Relaxed structures: RbKZn2Sb2

In RbKZn2Sb2, every Sb atom was replaced by P, As or Bi. Each began in the structure of RbKZn2Sb2, and the atoms and the lattice relaxed within its symmetry.

RbKZn2Sb2 (P-3m1), relaxed in PBEsol (VASP):
{"group": "P-3m1", "cell": {"a": 4.512, "c": 10.772}, "sites": [["K", "1b", 0, 0, 0.5], ["Rb", "1a", 0, 0, 0], ["Sb", "2d", "1/3", "2/3", 0.7425], ["Zn", "2d", "1/3", "2/3", 0.26]]}

RbKZn2Sb2 (P-3m1), relaxed in LDA (SIESTA):
{"group": "P-3m1", "cell": {"a": 4.514, "c": 10.272}, "sites": [["K", "1b", 0, 0, 0.5], ["Rb", "1a", 0, 0, 0], ["Sb", "2d", "1/3", "2/3", 0.7415], ["Zn", "2d", "1/3", "2/3", 0.2616]]}

RbKZn2P2 (P-3m1), relaxed in PBEsol (VASP):
{"group": "P-3m1", "cell": {"a": 4.052, "c": 10.386}, "sites": [["K", "1b", 0, 0, 0.5], ["P", "2d", "1/3", "2/3", 0.7423], ["Rb", "1a", 0, 0, 0], ["Zn", "2d", "1/3", "2/3", 0.2583]]}

RbKZn2P2 (P-3m1), relaxed in LDA (SIESTA):
{"group": "P-3m1", "cell": {"a": 4.03, "c": 10.098}, "sites": [["K", "1b", 0, 0, 0.5], ["P", "2d", "1/3", "2/3", 0.7416], ["Rb", "1a", 0, 0, 0], ["Zn", "2d", "1/3", "2/3", 0.2592]]}

RbKZn2As2 (P-3m1), relaxed in PBEsol (VASP):
{"group": "P-3m1", "cell": {"a": 4.208, "c": 10.495}, "sites": [["As", "2d", "1/3", "2/3", 0.7425], ["K", "1b", 0, 0, 0.5], ["Rb", "1a", 0, 0, 0], ["Zn", "2d", "1/3", "2/3", 0.2586]]}

RbKZn2As2 (P-3m1), relaxed in LDA (SIESTA):
{"group": "P-3m1", "cell": {"a": 4.19, "c": 10.147}, "sites": [["As", "2d", "1/3", "2/3", 0.7414], ["K", "1b", 0, 0, 0.5], ["Rb", "1a", 0, 0, 0], ["Zn", "2d", "1/3", "2/3", 0.2601]]}

RbKZn2Bi2 (P-3m1), relaxed in LDA (SIESTA):
{"group": "P-3m1", "cell": {"a": 4.662, "c": 10.285}, "sites": [["Bi", "2d", "1/3", "2/3", 0.7431], ["K", "1b", 0, 0, 0.5], ["Rb", "1a", 0, 0, 0], ["Zn", "2d", "1/3", "2/3", 0.266]]}

RbKZn2Bi2 (P-3m1), held on the lattice of RbKZn2Sb2, relaxed in PBEsol (VASP):
{"group": "P-3m1", "cell": {"a": 4.511, "c": 10.769}, "sites": [["Bi", "2d", "1/3", "2/3", 0.7446], ["K", "1b", 0, 0, 0.5], ["Rb", "1a", 0, 0, 0], ["Zn", "2d", "1/3", "2/3", 0.2649]]}

RbKZn2Bi2 (P-3m1), held on the lattice of RbKZn2Sb2, relaxed in LDA (SIESTA):
{"group": "P-3m1", "cell": {"a": 4.513, "c": 10.269}, "sites": [["Bi", "2d", "1/3", "2/3", 0.7466], ["K", "1b", 0, 0, 0.5], ["Rb", "1a", 0, 0, 0], ["Zn", "2d", "1/3", "2/3", 0.273]]}
